Relaxed structures: CoNiSi

In CoNiSi, every Ni atom was replaced by Ge, Ir or Pt. Each began in the structure of CoNiSi, and the atoms and the lattice relaxed within its symmetry.

CoNiSi (P63/mmc), unstable to distortion according to a learned potential, relaxed in PBEsol (VASP):
{"group": "P6_3/mmc", "cell": {"a": 3.863, "c": 4.862}, "sites": [["Co", "2d", "1/3", "2/3", 0.75], ["Ni", "2a", 0, 0, 0], ["Si", "2c", "1/3", "2/3", 0.25]]}

CoIrSi (P63/mmc), unstable to distortion according to a learned potential, relaxed in PBEsol (VASP):
{"group": "P6_3/mmc", "cell": {"a": 3.935, "c": 5.307}, "sites": [["Co", "2d", "1/3", "2/3", 0.75], ["Ir", "2a", 0, 0, 0], ["Si", "2c", "1/3", "2/3", 0.25]]}

CoPtSi (P63/mmc), unstable to distortion according to a learned potential, relaxed in PBEsol (VASP):
{"group": "P6_3/mmc", "cell": {"a": 3.958, "c": 5.402}, "sites": [["Co", "2d", "1/3", "2/3", 0.75], ["Pt", "2a", 0, 0, 0], ["Si", "2c", "1/3", "2/3", 0.25]]}

CoIrSi (P63/mmc), held on the lattice of CoNiSi, spin-polarized, relaxed in PBEsol (VASP):
{"group": "P6_3/mmc", "cell": {"a": 3.863, "c": 4.862}, "sites": [["Co", "2d", "1/3", "2/3", 0.75], ["Ir", "2a", 0, 0, 0], ["Si", "2c", "1/3", "2/3", 0.25]]}
